Relaxed structures: Ga7As5Sb2

One point defect at a time was put into Ga7As5Sb2: As-on-Sb antisite (site 2 of 2); O interstitial. The perfect cell has 28 atoms. Its lattice was held, and the atoms relaxed.

Ga7As5Sb2 (P1), relaxed in HSE06:
28
Lattice="6.8093 2.0578 0.0014 0.0015 8.2261 -0.0029 -1.235 -4.1175 12.2785" pbc="T T T"
Ga 6.793 2.058 0.048
Ga 6.794 6.171 0.047
As 4.316 2.057 0.329
As 4.317 6.17 0.328
Ga 3.674 4.113 1.567
Ga 3.675 8.226 1.565
As 1.281 0 2.167
As 1.282 4.113 2.166
Ga 0.764 2.056 3.477
Ga 0.764 6.169 3.475
Sb 4.97 4.112 3.854
Sb 4.971 8.225 3.852
Ga 4.268 2.055 5.275
Ga 4.269 6.169 5.274
As 1.869 2.055 5.7
As 1.87 6.168 5.699
Ga 1.34 -0.002 7.005
Ga 1.341 4.111 7.004
Sb 5.573 2.055 7.544
Sb 5.574 6.168 7.542
Ga 4.891 -0.002 8.982
Ga 4.892 4.111 8.981
As 2.436 -0.004 9.232
As 2.437 4.11 9.23
Ga 1.802 -2.06 10.488
Ga 1.803 2.053 10.486
As -0.622 -2.06 11.073
As -0.621 2.053 11.072

Ga7As5Sb2 (P1), relaxed in r2SCAN+D3(BJ)-ATM:
28
Lattice="6.7744 2.0454 0.0034 0.001 8.1782 0.0011 -1.2265 -4.0876 12.1804" pbc="T T T"
Ga 6.758 2.046 0.054
Ga 6.758 6.135 0.054
As 4.294 2.045 0.323
As 4.295 6.134 0.323
Ga 3.655 4.089 1.55
Ga 3.656 8.178 1.551
As 1.278 0.001 2.151
As 1.279 4.091 2.152
Ga 0.764 2.045 3.45
Ga 0.765 6.135 3.451
Sb 4.948 4.09 3.823
Sb 4.948 8.179 3.823
Ga 4.246 2.045 5.236
Ga 4.246 6.134 5.236
As 1.861 2.046 5.657
As 1.862 6.135 5.658
Ga 1.335 0.001 6.949
Ga 1.335 4.09 6.95
Sb 5.546 2.047 7.49
Sb 5.547 6.136 7.491
Ga 4.864 0.002 8.92
Ga 4.865 4.091 8.921
As 2.423 0.001 9.16
As 2.424 4.09 9.16
Ga 1.79 -2.044 10.402
Ga 1.791 2.045 10.403
As -0.617 -2.042 10.991
As -0.616 2.047 10.992

A neutral As-on-Sb antisite (site 2 of 2) in Ga7As5Sb2 (P1), 28-atom cell, relaxed in HSE06:
28
Lattice="6.8093 2.0578 0.0014 0.0015 8.2261 -0.0029 -1.235 -4.1175 12.2785" pbc="T T T"
Ga -0.002 -0.006 0.039
As 4.324 6.173 0.324
As 4.328 2.054 0.357
Ga 3.676 4.126 1.584
Ga 3.688 8.213 1.597
As 1.27 4.117 2.141
As 1.283 -0.005 2.172
Ga 0.753 2.058 3.471
Ga 0.768 6.166 3.489
Sb 4.965 4.137 3.888
Sb 4.966 8.203 3.914
Ga 4.242 2.07 5.28
Ga 4.313 6.156 5.414
As 1.833 2.074 5.713
As 1.872 6.148 5.729
Ga 1.332 -0.006 6.999
Ga 1.213 4.115 7.035
Sb 5.568 2.053 7.534
As 5.57 6.168 7.554
Ga 4.925 -0.086 8.906
Ga 4.913 4.194 8.89
As 2.463 -0.024 9.216
As 2.439 4.129 9.206
Ga 1.812 -2.064 10.502
Ga 1.838 2.056 10.466
As -0.622 -2.078 11.036
As -0.612 2.071 11.012
Ga 5.561 2.06 12.273

A neutral As-on-Sb antisite (site 2 of 2) in Ga7As5Sb2 (P1), 28-atom cell, relaxed in PBEsol:
28
Lattice="6.7858 2.0484 0.0022 0.0002 8.1929 -0.0006 -1.2297 -4.0974 12.2104" pbc="T T T"
Ga -0.003 -0.007 0.043
As 4.308 6.148 0.318
As 4.314 2.045 0.353
Ga 3.66 4.11 1.569
Ga 3.673 8.178 1.585
As 1.265 4.102 2.129
As 1.28 -0.004 2.161
Ga 0.756 2.051 3.451
Ga 0.769 6.141 3.471
Sb 4.95 4.123 3.862
Sb 4.95 8.168 3.892
Ga 4.224 2.063 5.255
Ga 4.297 6.13 5.395
As 1.824 2.068 5.683
As 1.865 6.123 5.699
Ga 1.33 -0.005 6.959
Ga 1.207 4.1 6.998
Sb 5.551 2.046 7.497
As 5.553 6.145 7.518
Ga 4.907 -0.087 8.866
Ga 4.892 4.18 8.85
As 2.455 -0.022 9.165
As 2.43 4.116 9.156
Ga 1.804 -2.053 10.443
Ga 1.828 2.05 10.404
As -0.618 -2.067 10.98
As -0.608 2.067 10.955
Ga 5.54 2.054 12.207

A neutral As-on-Sb antisite (site 2 of 2) in Ga7As5Sb2 (P1), 28-atom cell, relaxed in r2SCAN:
28
Lattice="6.8005 2.0539 0.0053 0.0007 8.2132 -0.0006 -1.227 -4.1076 12.2296" pbc="T T T"
Ga -0.002 -0.006 0.041
As 4.318 6.163 0.323
As 4.323 2.05 0.356
Ga 3.672 4.12 1.576
Ga 3.683 8.199 1.591
As 1.271 4.112 2.134
As 1.285 -0.004 2.164
Ga 0.756 2.055 3.458
Ga 0.771 6.157 3.478
Sb 4.961 4.132 3.875
Sb 4.961 8.191 3.903
Ga 4.236 2.068 5.263
Ga 4.31 6.147 5.4
As 1.833 2.072 5.693
As 1.873 6.14 5.71
Ga 1.334 -0.005 6.972
Ga 1.213 4.111 7.01
Sb 5.564 2.052 7.51
As 5.566 6.16 7.532
Ga 4.922 -0.085 8.877
Ga 4.909 4.19 8.862
As 2.464 -0.022 9.182
As 2.439 4.126 9.173
Ga 1.839 2.055 10.425
Ga 1.813 -2.058 10.461
As -0.616 -2.072 10.995
As -0.606 2.072 10.971
Ga 5.559 2.059 12.229

A neutral As-on-Sb antisite (site 2 of 2) in Ga7As5Sb2 (P1), 28-atom cell, relaxed in r2SCAN+D3(BJ)-ATM:
28
Lattice="6.7744 2.0454 0.0034 0.001 8.1782 0.0011 -1.2265 -4.0876 12.1804" pbc="T T T"
Ga -0.002 -0.007 0.043
As 4.302 6.137 0.319
As 4.307 2.042 0.353
Ga 3.657 4.103 1.568
Ga 3.67 8.164 1.584
As 1.266 4.095 2.126
As 1.28 -0.004 2.156
Ga 0.753 2.048 3.444
Ga 0.768 6.131 3.465
Sb 4.942 4.116 3.857
Sb 4.942 8.157 3.887
Ga 4.218 2.061 5.241
Ga 4.292 6.121 5.38
As 1.823 2.066 5.67
As 1.864 6.114 5.688
Ga 1.326 -0.003 6.943
Ga 1.205 4.095 6.982
Sb 5.54 2.045 7.48
As 5.543 6.136 7.503
Ga 4.9 -0.084 8.843
Ga 4.886 4.175 8.828
As 2.451 -0.02 9.144
As 2.426 4.111 9.136
Ga 1.801 -2.047 10.418
Ga 1.827 2.049 10.381
As -0.607 2.066 10.93
As -0.616 -2.061 10.953
Ga 5.534 2.053 12.18

A neutral O interstitial in Ga7As5Sb2 (P1), 28-atom cell, relaxed in HSE06:
29
Lattice="6.8093 2.0578 0.0014 0.0015 8.2261 -0.0029 -1.235 -4.1175 12.2785" pbc="T T T"
Ga 6.749 2.067 0.082
Ga 6.733 6.187 0.111
As 4.25 6.127 0.202
As 4.272 2.109 0.321
Ga 3.559 8.203 1.332
Ga 3.609 4.167 1.548
As 1.257 0.03 2.197
As 1.242 4.151 2.215
O 4.798 7.769 2.563
Ga 0.75 2.089 3.5
Ga 0.951 6.213 3.579
Sb 4.952 4.225 3.834
Sb 5.274 8.276 4.355
Ga 4.222 2.216 5.307
Ga 4.399 6.143 5.506
As 1.838 2.078 5.724
As 2.004 6.18 5.785
Ga 1.338 0.002 7.004
Ga 1.382 4.13 7.052
Sb 5.566 2.069 7.57
Sb 5.66 6.12 7.739
Ga 4.882 0.011 9.026
Ga 4.893 4.063 9.102
As 2.418 -0.023 9.198
As 2.442 4.105 9.271
Ga 1.754 2.006 10.418
Ga 1.771 -2.041 10.49
As -0.642 -2.036 11.125
As -0.628 2.042 11.154

A neutral O interstitial in Ga7As5Sb2 (P1), 28-atom cell, relaxed in PBEsol:
29
Lattice="6.7858 2.0484 0.0022 0.0002 8.1929 -0.0006 -1.2297 -4.0974 12.2104" pbc="T T T"
Ga 6.731 2.063 0.08
Ga 6.71 6.158 0.122
As 4.238 6.104 0.179
As 4.268 2.1 0.34
Ga 3.56 8.16 1.333
Ga 3.59 4.166 1.529
As 1.262 0.044 2.181
As 1.236 4.14 2.208
O 4.772 7.611 2.567
Ga 0.741 2.086 3.485
Ga 0.954 6.203 3.549
Sb 4.928 4.261 3.801
Sb 5.26 8.264 4.338
Ga 4.186 2.243 5.242
Ga 4.394 6.144 5.51
As 1.819 2.075 5.697
As 2 6.164 5.747
Ga 1.328 -0.001 6.964
Ga 1.379 4.125 7.008
Sb 5.536 2.049 7.5
Sb 5.653 6.083 7.731
Ga 4.863 0.011 8.981
As 2.408 -0.031 9.149
Ga 4.874 4.019 9.063
As 2.434 4.091 9.219
Ga 1.737 1.999 10.343
Ga 1.769 -2.039 10.445
As -0.635 -2.019 11.068
As -0.622 2.032 11.104

A neutral O interstitial in Ga7As5Sb2 (P1), 28-atom cell, relaxed in r2SCAN:
29
Lattice="6.8005 2.0539 0.0053 0.0007 8.2132 -0.0006 -1.227 -4.1076 12.2296" pbc="T T T"
Ga 6.743 2.061 0.094
Ga 6.721 6.175 0.12
As 4.242 6.111 0.196
As 4.269 2.104 0.327
Ga 3.561 8.182 1.325
Ga 3.6 4.16 1.541
As 1.269 0.029 2.196
As 1.24 4.147 2.209
O 4.828 7.748 2.533
Ga 0.753 2.087 3.489
Ga 0.954 6.204 3.572
Sb 4.947 4.228 3.817
Sb 5.268 8.273 4.338
Ga 4.21 2.221 5.282
Ga 4.393 6.143 5.486
As 1.835 2.079 5.706
As 2.007 6.172 5.768
Ga 1.338 0.002 6.978
Ga 1.381 4.127 7.03
Sb 5.558 2.066 7.542
Sb 5.653 6.113 7.716
Ga 4.877 0.012 9
Ga 4.885 4.057 9.074
As 2.417 -0.022 9.165
As 2.44 4.101 9.24
Ga 1.749 2.004 10.376
Ga 1.772 -2.036 10.454
As -0.636 -2.031 11.088
As -0.626 2.04 11.115

A neutral O interstitial in Ga7As5Sb2 (P1), 28-atom cell, relaxed in r2SCAN+D3(BJ)-ATM:
29
Lattice="6.7744 2.0454 0.0034 0.001 8.1782 0.0011 -1.2265 -4.0876 12.1804" pbc="T T T"
Ga 6.718 2.054 0.093
Ga 6.694 6.149 0.123
As 4.225 6.083 0.186
As 4.255 2.095 0.329
Ga 3.55 8.144 1.318
Ga 3.585 4.145 1.532
As 1.266 0.032 2.187
As 1.235 4.131 2.204
O 4.809 7.687 2.525
Ga 0.748 2.08 3.476
Ga 0.953 6.182 3.557
Sb 4.927 4.224 3.798
Sb 5.249 8.245 4.321
Ga 4.188 2.221 5.252
Ga 4.379 6.124 5.472
As 1.823 2.072 5.684
As 2 6.149 5.745
Ga 1.328 0.003 6.947
Ga 1.374 4.113 7
Sb 5.531 2.057 7.505
Sb 5.632 6.086 7.694
Ga 4.853 0.014 8.965
Ga 4.863 4.035 9.041
As 2.403 -0.023 9.126
As 2.427 4.086 9.203
Ga 1.734 1.996 10.327
Ga 1.762 -2.027 10.414
As -0.637 -2.018 11.046
As -0.627 2.033 11.076
